Relaxed structures: Li2ZrF6

Films of Li2ZrF6 with (11-20) faces were cut to different thicknesses. Each has the bulk's composition, and bare surfaces. The in-plane lattice was held at the bulk's, and all atoms relaxed.

Li2ZrF6 (P-31m), relaxed in r2SCAN:
{"group": "P-31m", "cell": {"a": 4.951, "c": 4.641}, "sites": [["F", "6k", 0, 0.3304, 0.7431], ["Li", "2d", "1/3", "2/3", 0.5], ["Zr", "1a", 0, 0, 0]]}

Li2ZrF6 (P-31m), relaxed in PBEsol:
{"group": "P-31m", "cell": {"a": 4.978, "c": 4.638}, "sites": [["F", "6k", 0, 0.3281, 0.744], ["Li", "2d", "1/3", "2/3", 0.5], ["Zr", "1a", 0, 0, 0]]}

Li2ZrF6 (P-31m), relaxed in r2SCAN+D3(BJ)-ATM:
{"group": "P-31m", "cell": {"a": 4.931, "c": 4.631}, "sites": [["F", "6k", 0, 0.3315, 0.7428], ["Li", "2d", "1/3", "2/3", 0.5], ["Zr", "1a", 0, 0, 0]]}

The (11-20) surface of Li2ZrF6 (P-31m), 5.0 Å film, relaxed in r2SCAN:
18
Lattice="4.6409 0 0 0 8.5759 0 0 0 17.201" pbc="T T F"
F 3.685 0.84 6.813
F 3.685 3.448 6.813
F 3.927 6.432 7.238
Li 2.689 4.908 7.36
Li 2.689 7.956 7.36
F 1.619 6.432 7.935
F 1.268 0.602 7.962
Zr 4.571 2.144 8.04
F 1.268 3.685 7.962
F 3.373 4.89 9.239
Zr 0.071 6.432 9.161
F 3.373 7.973 9.239
F 3.022 2.144 9.266
Li 1.952 0.62 9.841
Li 1.952 3.668 9.841
F 0.714 2.144 9.963
F 0.956 5.128 10.388
F 0.956 7.736 10.388

The (11-20) surface of Li2ZrF6 (P-31m), 5.0 Å film, relaxed in PBEsol:
18
Lattice="4.6383 0 0 0 8.6222 0 0 0 17.201" pbc="T T F"
F 3.694 0.851 6.819
F 3.694 3.46 6.819
F 3.912 6.467 7.242
Li 2.694 4.93 7.365
Li 2.694 8.003 7.365
F 1.599 6.467 7.926
F 1.277 0.625 7.952
Zr 4.575 2.156 8.04
F 1.277 3.686 7.952
F 3.361 4.937 9.249
Zr 0.063 6.467 9.161
F 3.361 7.997 9.249
F 3.039 2.156 9.275
Li 1.945 0.619 9.836
Li 1.945 3.692 9.836
F 0.726 2.156 9.959
F 0.944 5.163 10.382
F 0.944 7.771 10.382

The (11-20) surface of Li2ZrF6 (P-31m), 5.0 Å film, relaxed in r2SCAN+D3(BJ)-ATM:
18
Lattice="4.6312 0 0 0 8.5419 0 0 0 17.201" pbc="T T F"
F 3.674 0.835 6.807
F 3.674 3.436 6.807
F 3.926 6.406 7.238
Li 2.684 4.89 7.36
Li 2.684 7.922 7.36
F 1.623 6.406 7.94
F 1.261 0.593 7.963
Zr 4.558 2.135 8.038
F 1.261 3.678 7.963
F 3.37 4.864 9.238
Zr 0.074 6.406 9.163
F 3.37 7.949 9.238
F 3.008 2.135 9.261
Li 1.947 0.62 9.841
Li 1.947 3.651 9.841
F 0.705 2.135 9.963
F 0.957 5.106 10.394
F 0.957 7.707 10.394

The (11-20) surface of Li2ZrF6 (P-31m), 5.0 Å film, relaxed in HSE06:
18
Lattice="4.6616 0 0 0 8.6493 0 0 0 17.201" pbc="T T F"
F 3.714 0.849 6.833
F 3.714 3.475 6.833
F 3.914 6.487 7.254
Li 2.7 4.946 7.368
Li 2.7 8.028 7.368
F 1.286 0.639 7.946
F 1.286 3.686 7.946
F 1.586 6.487 7.921
Zr 4.603 2.162 8.037
Zr 0.058 6.487 9.164
F 3.075 2.162 9.28
F 3.375 4.964 9.255
F 3.375 8.01 9.255
Li 1.961 0.622 9.833
Li 1.961 3.703 9.833
F 0.748 2.162 9.947
F 0.948 5.174 10.368
F 0.948 7.8 10.368

The (11-20) surface of Li2ZrF6 (P-31m), 7.5 Å film, relaxed in r2SCAN:
27
Lattice="4.6409 0 0 0 8.5759 0 0 0 19.6901" pbc="T T F"
F 3.93 0.837 6.641
F 3.93 3.451 6.641
F 3.628 6.432 6.816
Li 2.801 4.991 7.244
Li 2.801 7.873 7.244
Zr 0.067 2.144 7.839
F 1.555 0.8 7.984
F 1.555 3.488 7.984
F 1.417 6.432 8.458
F 3.635 4.823 9.041
F 3.635 8.041 9.041
F 3.5 2.144 9.439
Li 2.321 0.513 9.845
Li 2.321 3.775 9.845
Zr 0 6.432 9.845
F 1.141 2.144 10.251
F 1.006 4.823 10.649
F 1.006 8.041 10.649
F 3.224 6.432 11.232
F 3.086 0.8 11.706
F 3.086 3.488 11.706
Zr 4.575 2.144 11.851
Li 1.841 4.991 12.446
Li 1.841 7.873 12.446
F 1.013 6.432 12.874
F 0.711 0.837 13.049
F 0.711 3.451 13.049

The (11-20) surface of Li2ZrF6 (P-31m), 7.5 Å film, relaxed in PBEsol:
27
Lattice="4.6383 0 0 0 8.6222 0 0 0 19.6901" pbc="T T F"
F 3.371 6.467 6.516
F 3.889 0.833 6.576
F 3.889 3.478 6.576
Li 2.722 5.031 7.153
Li 2.722 7.902 7.153
Zr 0.021 2.156 7.75
F 1.501 0.818 7.975
F 1.501 3.493 7.975
F 1.311 6.467 8.371
F 3.586 4.923 9.01
F 3.586 8.01 9.01
F 3.496 2.156 9.351
Li 2.319 0.51 9.845
Li 2.319 3.801 9.845
Zr 0 6.467 9.845
F 1.143 2.156 10.34
F 1.052 4.923 10.68
F 1.052 8.01 10.68
F 3.328 6.467 11.319
F 3.138 0.818 11.715
F 3.138 3.493 11.715
Zr 4.618 2.156 11.94
Li 1.916 5.031 12.537
Li 1.916 7.902 12.537
F 0.75 0.833 13.115
F 0.75 3.478 13.115
F 1.267 6.467 13.174

The (11-20) surface of Li2ZrF6 (P-31m), 10.0 Å film, relaxed in r2SCAN:
36
Lattice="4.6409 0 0 0 8.5759 0 0 0 22.1792" pbc="T T F"
F 3.802 0.812 6.719
F 3.802 3.476 6.719
F 4.005 6.432 7.516
Li 2.773 4.949 7.572
Li 2.773 7.914 7.572
Zr 4.574 2.144 7.94
F 1.412 0.799 8.118
F 1.412 3.489 8.118
F 1.683 6.432 8.27
F 3.681 4.66 9.23
F 3.681 8.204 9.23
F 3.283 2.144 9.38
Zr 0.066 6.432 9.513
Li 2.256 0.736 10.104
Li 2.256 3.552 10.104
F 1.286 5.09 10.487
F 1.286 7.774 10.487
F 0.977 2.144 10.806
F 3.664 6.432 11.373
F 3.356 0.802 11.692
F 3.356 3.486 11.692
Li 2.385 5.024 12.075
Li 2.385 7.84 12.075
Zr 4.575 2.144 12.667
F 1.358 6.432 12.799
F 0.96 0.372 12.949
F 0.96 3.916 12.949
F 2.958 2.144 13.909
F 3.229 5.087 14.061
F 3.229 7.777 14.061
Zr 0.068 6.432 14.239
Li 1.868 0.661 14.607
Li 1.868 3.627 14.607
F 0.637 2.144 14.663
F 0.839 5.1 15.461
F 0.839 7.764 15.461

The (11-20) surface of Li2ZrF6 (P-31m), 10.0 Å film, relaxed in PBEsol:
36
Lattice="4.6383 0 0 0 8.6222 0 0 0 22.1792" pbc="T T F"
F 3.783 0.815 6.67
F 3.783 3.496 6.67
F 3.979 6.467 7.504
Li 2.763 4.986 7.565
Li 2.763 7.948 7.565
Zr 4.55 2.156 7.876
F 1.39 0.825 8.081
F 1.39 3.486 8.081
F 1.655 6.467 8.245
F 3.664 4.698 9.217
F 3.664 8.236 9.217
F 3.309 2.156 9.355
Zr 0.05 6.467 9.499
Li 2.253 0.745 10.111
Li 2.253 3.566 10.111
F 1.268 5.124 10.471
F 1.268 7.809 10.471
F 1.006 2.156 10.853
F 3.633 6.467 11.326
F 3.37 0.813 11.708
F 3.37 3.498 11.708
Li 2.386 5.056 12.068
Li 2.386 7.877 12.068
Zr 4.589 2.156 12.68
F 1.33 6.467 12.824
F 0.975 0.386 12.962
F 0.975 3.925 12.962
F 2.984 2.156 13.934
F 3.248 5.136 14.099
F 3.248 7.798 14.099
Zr 0.089 6.467 14.303
Li 1.876 0.675 14.614
Li 1.876 3.637 14.614
F 0.659 2.156 14.675
F 0.855 5.126 15.509
F 0.855 7.807 15.509

The (11-20) surface of Li2ZrF6 (P-31m), 10.0 Å film, relaxed in r2SCAN+D3(BJ)-ATM:
36
Lattice="4.6312 0 0 0 8.5419 0 0 0 22.1792" pbc="T T F"
F 3.804 0.811 6.746
F 3.804 3.46 6.746
F 4.011 6.406 7.527
Li 2.779 4.924 7.584
Li 2.779 7.889 7.584
Zr 4.575 2.135 7.977
F 1.418 0.784 8.138
F 1.418 3.487 8.138
F 1.696 6.406 8.287
F 3.683 4.636 9.242
F 3.683 8.177 9.242
F 3.259 2.135 9.392
Zr 0.074 6.406 9.521
Li 2.244 0.732 10.104
Li 2.244 3.539 10.104
F 1.293 5.07 10.495
F 1.293 7.743 10.495
F 0.956 2.135 10.779
F 3.676 6.406 11.4
F 3.339 0.799 11.684
F 3.339 3.472 11.684
Li 2.387 5.003 12.075
Li 2.387 7.81 12.075
Zr 4.557 2.135 12.658
F 1.372 6.406 12.788
F 0.948 0.365 12.937
F 0.948 3.906 12.937
F 2.935 2.135 13.892
F 3.213 5.055 14.041
F 3.213 7.758 14.041
Zr 0.056 6.406 14.203
Li 1.853 0.653 14.596
Li 1.853 3.618 14.596
F 0.621 2.135 14.653
F 0.827 5.081 15.433
F 0.827 7.731 15.433
